Computed properties of AuAgIn (F-43m)

The starting structure is that of AuIn2 (Fm-3m), with 1/2 of the In replaced by Ag in one ordered arrangement.

Structure relaxed by PBEsol in the program GPAW. Relaxed separately: the machine-learned potential PET-OMat-S.

Computing times, on virtual CPUs of a shared server
Method | k-points | One run
PBEsol (GPAW) | 11×11×11 | 35 s on 2 CPUs
PET-OMat-S | n/a | under 1 s on 1 CPU
One run is the wall time to compute the 3-atom cell from scratch, at fixed geometry with those k-points, plus any analysis of its bands, orbitals and charges, which differs between methods.

The density of states is a broadened average over interpolated bands, and can be 20% or more from the value at the Fermi level itself. The Fermi velocity is from interpolated bands, which at times puts it 10 to 20% too low.

The crystal is cubic (F-43m). Its primitive cell in POSCAR format:
AuAgIn
1.0
0 3.1872 3.1872
3.1872 0 3.1872
3.1872 3.1872 0
Ag In Au
1 1 1
Direct
0.25 0.25 0.25
0.75 0.75 0.75
0 0 0

Property | PBEsol | PET-OMat-S
Formation energy (eV/atom) | −0.064 | −0.105
Volume per atom (Å³) | 21.59 | 23.10
Bulk modulus (GPa) | 89 | 62
Density of states at E_F (states/eV per atom) | 0.38 | n/a
Shear modulus (GPa) | 1 | 1
Debye temperature from elasticity (K) | 40 | 29
Highest phonon at Γ (cm⁻¹) | 143 | 123
Mean Fermi velocity (10⁵ m/s) | 11.5 | n/a

It has no band gap in PBEsol. In VASP, PBEsol gives a Debye temperature from elasticity of 50 K.

At 0 K, PBEsol finds no imaginary vibration at the zone centre.